Relaxed structures: Ti4VIn3

A uniaxial stress strained Ti4VIn3 along [100]. Positive strain is tensile. Indices refer to the conventional cell of the ordered crystal (I4/mmm). On the tetragonal axes of the simpler crystal in which V and In aren't told apart, [100] is of the type <110>. The atoms and the rest of the lattice relaxed, so that the only stress is the imposed one.

Ti4VIn3 (I4/mmm), relaxed in SG4 (VASP):
{"group": "I4/mmm", "cell": {"a": 4.54, "c": 13.587}, "sites": [["In", "2b", 0, 0, 0.5], ["In", "4e", 0, 0, 0.2437], ["Ti", "8g", 0, 0.5, 0.1167], ["V", "2a", 0, 0, 0]]}

Ti4VIn3 (I4/mmm), relaxed in r2SCAN+SOC (our DFT code):
{"group": "I4/mmm", "cell": {"a": 4.589, "c": 13.573}, "sites": [["In", "2b", 0, 0, 0.5], ["In", "4e", 0, 0, 0.2431], ["Ti", "8g", 0, 0.5, 0.1168], ["V", "2a", 0, 0, 0]]}

Ti4VIn3 (I4/mmm), +1% uniaxial strain along [100], relaxed in r2SCAN (our DFT code):
{"group": "Immm", "cell": {"a": 4.602, "b": 4.628, "c": 13.469}, "sites": [["In", "2c", 0, 0, 0.5], ["In", "4i", 0, 0, 0.2428], ["Ti", "4j", 0, 0.5, 0.1172], ["Ti", "4j", 0, 0.5, 0.3833], ["V", "2a", 0, 0, 0]]}

Ti4VIn3 (I4/mmm), +1% uniaxial strain along [100], relaxed in PBEsol (our DFT code):
{"group": "Immm", "cell": {"a": 4.547, "b": 4.574, "c": 13.443}, "sites": [["In", "2c", 0, 0, 0.5], ["In", "4i", 0, 0, 0.2432], ["Ti", "4j", 0, 0.5, 0.1169], ["Ti", "4j", 0, 0.5, 0.3836], ["V", "2a", 0, 0, 0]]}

Ti4VIn3 (I4/mmm), +1% uniaxial strain along [100], relaxed in SG4 (VASP):
{"group": "Immm", "cell": {"a": 4.559, "b": 4.586, "c": 13.433}, "sites": [["In", "2c", 0, 0, 0.5], ["In", "4i", 0, 0, 0.2433], ["Ti", "4j", 0, 0.5, 0.1171], ["Ti", "4j", 0, 0.5, 0.3834], ["V", "2a", 0, 0, 0]]}

Ti4VIn3 (I4/mmm), +1% uniaxial strain along [100], relaxed in r2SCAN+SOC (our DFT code):
{"group": "Immm", "cell": {"a": 4.61, "b": 4.635, "c": 13.414}, "sites": [["In", "2c", 0, 0, 0.5], ["In", "4i", 0, 0, 0.2427], ["Ti", "4j", 0, 0.5, 0.1172], ["Ti", "4j", 0, 0.5, 0.3833], ["V", "2a", 0, 0, 0]]}

Ti4VIn3 (I4/mmm), +1% uniaxial strain along [100], relaxed in HSE06 (our DFT code):
{"group": "Immm", "cell": {"a": 4.596, "b": 4.622, "c": 13.389}, "sites": [["In", "2c", 0, 0, 0.5], ["In", "4i", 0, 0, 0.2424], ["Ti", "4j", 0, 0.5, 0.1169], ["Ti", "4j", 0, 0.5, 0.3836], ["V", "2a", 0, 0, 0]]}

Ti4VIn3 (I4/mmm), +2% uniaxial strain along [100], relaxed in r2SCAN (our DFT code):
{"group": "Immm", "cell": {"a": 4.62, "b": 4.674, "c": 13.322}, "sites": [["In", "2c", 0, 0, 0.5], ["In", "4i", 0, 0, 0.2424], ["Ti", "4j", 0, 0.5, 0.1176], ["Ti", "4j", 0, 0.5, 0.3834], ["V", "2a", 0, 0, 0]]}

Ti4VIn3 (I4/mmm), +2% uniaxial strain along [100], relaxed in PBEsol (our DFT code):
{"group": "Immm", "cell": {"a": 4.565, "b": 4.619, "c": 13.298}, "sites": [["In", "2c", 0, 0, 0.5], ["In", "4i", 0, 0, 0.2429], ["Ti", "4j", 0, 0.5, 0.1174], ["Ti", "4j", 0, 0.5, 0.3837], ["V", "2a", 0, 0, 0]]}

Ti4VIn3 (I4/mmm), +2% uniaxial strain along [100], relaxed in SG4 (VASP):
{"group": "Immm", "cell": {"a": 4.577, "b": 4.631, "c": 13.288}, "sites": [["In", "2c", 0, 0, 0.5], ["In", "4i", 0, 0, 0.2429], ["Ti", "4j", 0, 0.5, 0.1176], ["Ti", "4j", 0, 0.5, 0.3835], ["V", "2a", 0, 0, 0]]}

Ti4VIn3 (I4/mmm), +2% uniaxial strain along [100], relaxed in r2SCAN+SOC (our DFT code):
{"group": "Immm", "cell": {"a": 4.628, "b": 4.681, "c": 13.271}, "sites": [["In", "2c", 0, 0, 0.5], ["In", "4i", 0, 0, 0.2423], ["Ti", "4j", 0, 0.5, 0.1176], ["Ti", "4j", 0, 0.5, 0.3834], ["V", "2a", 0, 0, 0]]}

Ti4VIn3 (I4/mmm), +2% uniaxial strain along [100], relaxed in HSE06 (our DFT code):
{"group": "Immm", "cell": {"a": 4.615, "b": 4.667, "c": 13.244}, "sites": [["In", "2c", 0, 0, 0.5], ["In", "4i", 0, 0, 0.2421], ["Ti", "4j", 0, 0.5, 0.1172], ["Ti", "4j", 0, 0.5, 0.3838], ["V", "2a", 0, 0, 0]]}

Ti4VIn3 (I4/mmm), +3% uniaxial strain along [100], relaxed in r2SCAN (our DFT code):
{"group": "Immm", "cell": {"a": 4.637, "b": 4.72, "c": 13.191}, "sites": [["In", "2c", 0, 0, 0.5], ["In", "4i", 0, 0, 0.2421], ["Ti", "4j", 0, 0.5, 0.118], ["Ti", "4j", 0, 0.5, 0.3835], ["V", "2a", 0, 0, 0]]}

Ti4VIn3 (I4/mmm), +3% uniaxial strain along [100], relaxed in PBEsol (our DFT code):
{"group": "Immm", "cell": {"a": 4.582, "b": 4.664, "c": 13.163}, "sites": [["In", "2c", 0, 0, 0.5], ["In", "4i", 0, 0, 0.2425], ["Ti", "4j", 0, 0.5, 0.1178], ["Ti", "4j", 0, 0.5, 0.3838], ["V", "2a", 0, 0, 0]]}

Ti4VIn3 (I4/mmm), +3% uniaxial strain along [100], relaxed in SG4 (VASP):
{"group": "Immm", "cell": {"a": 4.594, "b": 4.676, "c": 13.155}, "sites": [["In", "2c", 0, 0, 0.5], ["In", "4i", 0, 0, 0.2426], ["Ti", "4j", 0, 0.5, 0.118], ["Ti", "4j", 0, 0.5, 0.3836], ["V", "2a", 0, 0, 0]]}

Ti4VIn3 (I4/mmm), +3% uniaxial strain along [100], relaxed in r2SCAN+SOC (our DFT code):
{"group": "Immm", "cell": {"a": 4.643, "b": 4.727, "c": 13.147}, "sites": [["In", "2c", 0, 0, 0.5], ["In", "4i", 0, 0, 0.242], ["Ti", "4j", 0, 0.5, 0.118], ["Ti", "4j", 0, 0.5, 0.3836], ["V", "2a", 0, 0, 0]]}

Ti4VIn3 (I4/mmm), +3% uniaxial strain along [100], relaxed in HSE06 (our DFT code):
{"group": "Immm", "cell": {"a": 4.629, "b": 4.713, "c": 13.125}, "sites": [["In", "2c", 0, 0, 0.5], ["In", "4i", 0, 0, 0.2419], ["Ti", "4j", 0, 0.5, 0.1176], ["Ti", "4j", 0, 0.5, 0.384], ["V", "2a", 0, 0, 0]]}

Ti4VIn3 (I4/mmm), +3% uniaxial strain along [100], other dimensions held, relaxed in r2SCAN (our DFT code):
{"group": "Immm", "cell": {"a": 4.583, "b": 4.72, "c": 13.625}, "sites": [["In", "2c", 0, 0, 0.5], ["In", "4i", 0, 0, 0.2424], ["Ti", "4j", 0, 0.5, 0.118], ["Ti", "4j", 0, 0.5, 0.3847], ["V", "2a", 0, 0, 0]]}

Ti4VIn3 (I4/mmm), +3% uniaxial strain along [100], other dimensions held, relaxed in PBEsol (our DFT code):
{"group": "Immm", "cell": {"a": 4.528, "b": 4.664, "c": 13.598}, "sites": [["In", "2c", 0, 0, 0.5], ["In", "4i", 0, 0, 0.2429], ["Ti", "4j", 0, 0.5, 0.1177], ["Ti", "4j", 0, 0.5, 0.3851], ["V", "2a", 0, 0, 0]]}

Ti4VIn3 (I4/mmm), +3% uniaxial strain along [100], other dimensions held, relaxed in SG4 (VASP):
{"group": "Immm", "cell": {"a": 4.54, "b": 4.676, "c": 13.587}, "sites": [["In", "2c", 0, 0, 0.5], ["In", "4i", 0, 0, 0.243], ["Ti", "4j", 0, 0.5, 0.1179], ["Ti", "4j", 0, 0.5, 0.3848], ["V", "2a", 0, 0, 0]]}

Ti4VIn3 (I4/mmm), +3% uniaxial strain along [100], other dimensions held, relaxed in r2SCAN+SOC (our DFT code):
{"group": "Immm", "cell": {"a": 4.589, "b": 4.727, "c": 13.573}, "sites": [["In", "2c", 0, 0, 0.5], ["In", "4i", 0, 0, 0.2423], ["Ti", "4j", 0, 0.5, 0.118], ["Ti", "4j", 0, 0.5, 0.3847], ["V", "2a", 0, 0, 0]]}

Ti4VIn3 (I4/mmm), +3% uniaxial strain along [100], other dimensions held, relaxed in HSE06 (our DFT code):
{"group": "Immm", "cell": {"a": 4.576, "b": 4.713, "c": 13.55}, "sites": [["In", "2c", 0, 0, 0.5], ["In", "4i", 0, 0, 0.242], ["Ti", "4j", 0, 0.5, 0.1175], ["Ti", "4j", 0, 0.5, 0.3851], ["V", "2a", 0, 0, 0]]}
